Computed properties of Cu3NbSe3Te (R3m)

The starting structure is a calculated one from the Open Quantum Materials Database.

Structure relaxed by HSE06 in the program VASP. Also run on that structure: mBJ (VASP). Relaxed separately: r2SCAN (VASP) and the machine-learned potential PET-OMat-S+D3(BJ).

Computing times, on virtual CPUs of a shared Intel Xeon server
Method | k-points | One run
HSE06 (VASP) | 3×3×3 | not given
r2SCAN (VASP) | 5×5×5 | not given
mBJ (VASP) | 5×5×5 | not given
SCAN (GPAW) | 5×5×5 | 3.9 min on 2 CPUs
TASK (VASP) | 5×5×5 | not given
DD-RSH-CAM (VASP) | 3×3×3 | not given
HSE06+BSE (VASP) | 5×5×5 | not given
PET-OMat-S+D3(BJ) | n/a | under 1 s on 1 CPU
One run is the wall time to compute the 8-atom cell from scratch, at fixed geometry with those k-points, plus any analysis of its bands, orbitals and charges, which differs between methods. One run of DD-RSH-CAM (VASP) leaves out the run for its permittivity. Semilocal runs correct the energies, forces and stresses of HSE06 (VASP) for a coarse k-mesh, and a single run's time leaves them out. The time of a method with +BSE in its name includes its semilocal bands and screening, but not the run whose gap it borrows.

Spin-orbit coupling is left out of the properties listed below, though the crystal holds Te. Optical values are for the mean permittivity over polarisations, from direct transitions, broadened by 0.1 eV or more, and lack excitons, local fields and phonons. They have a k-mesh of their own (10×10×10), which can leave them a few per cent off. For HSE06 they come from its own bands, often on a coarser mesh. The onset of absorption is not the band gap. In tests on known crystals, it was typically 23% too low in PBEsol and 8% too low in r2SCAN, but 9% too high with the hybrid HSE06. In tests on transparent crystals, the index at 589 nm was typically 11% too high in PBEsol and 6% too high in r2SCAN, and 3 or 4% off with the hybrid HSE06. In tests on known crystals, the index and extinction at 193 nm were typically 0.1 off, and at times 0.6. A method whose gap is too narrow can find absorption in a crystal that is really transparent at that wavelength. The HSE06 k-mesh is coarse, which can put its gap about 0.05 eV off.

data_Cu3NbSe3Te
_symmetry_space_group_name_H-M 'R3m'
_symmetry_Int_Tables_number 160
_cell_length_a 8.291
_cell_length_b 8.291
_cell_length_c 9.833
_cell_angle_alpha 90
_cell_angle_beta 90
_cell_angle_gamma 120
loop_
_atom_site_label
_atom_site_fract_x
_atom_site_fract_y
_atom_site_fract_z
Cu1 0.1654 0.3307 0.0007
Se1 0.3179 0.159 0.0846
Nb1 0 0 0.1677
Te1 0 0 0.4358

Property | HSE06 | r2SCAN | PET-OMat-S+D3(BJ) | mBJ
Band gap (eV) | 2.02 | 1.35 | n/a | 1.37
Formation energy (eV/atom) | −0.613 | −0.554 | −0.364 | n/a
Volume per atom (Å³) | 24.39 | 23.64 | 22.10 | n/a
Onset of strong absorption (10 per μm), in eV | 2.88 | 2.13 | n/a | 2.04
Reflectance at 589 nm (%) | 24.0 | 36.5 | n/a | 36.3
Refractive index at 589 nm | 2.92 | 4.01 | n/a | 3.90
Extinction coefficient at 193 nm | 0.94 | 1.50 | n/a | 1.52
Bulk modulus (GPa) | n/a | n/a | 42 | n/a
Harmonic-mean electron mass (m_e) | n/a | 1.028 | n/a | 1.191

In HSE06 the gap is indirect. Local-orbital vdW-DF in the program SIESTA disagrees on the volume per atom, giving 26.76 Å³. Excitons were added by the Bethe-Salpeter equation (HSE06+BSE, in VASP), on r2SCAN bands moved rigidly to the gap of HSE06. In tests, such excitons' binding energies lay 10 to 90% above those of published calculations. The ions are held still. In a polar crystal their screening weakens the real binding, at times severalfold if it is well under 1 eV. In HSE06+BSE, the lowest direct exciton's binding energy is 0.33 eV. The binding energy counts from the smallest direct gap, and that exciton is dark or weak.

At 0 K, PBEsol in the program VASP finds no imaginary vibration at the zone centre.